Relaxed structures: SmAuSn

In SmAuSn, every Sm atom was replaced by La, Dy or Lu. Each began in the structure of SmAuSn, and the atoms and the lattice relaxed within its symmetry.

SmAuSn (P63mc), spin-polarized, relaxed in PBEsol (VASP):
{"group": "P6_3mc", "cell": {"a": 4.733, "c": 7.42}, "sites": [["Au", "2b", "1/3", "2/3", 0.2798], ["Sm", "2a", 0, 0, 0.4834], ["Sn", "2b", "1/3", "2/3", 0.7069]]}

DyAuSn (P63mc), spin-polarized, relaxed in PBEsol (VASP):
{"group": "P6_3mc", "cell": {"a": 4.643, "c": 7.376}, "sites": [["Au", "2b", "1/3", "2/3", 0.2925], ["Dy", "2a", 0, 0, 0.4788], ["Sn", "2b", "1/3", "2/3", 0.6987]]}

LaAuSn (P63mc), held on the lattice of SmAuSn, relaxed in PBEsol (VASP):
{"group": "P6_3mc", "cell": {"a": 4.732, "c": 7.422}, "sites": [["Au", "2b", "1/3", "2/3", 0.2869], ["La", "2a", 0, 0, 0.4806], ["Sn", "2b", "1/3", "2/3", 0.7025]]}
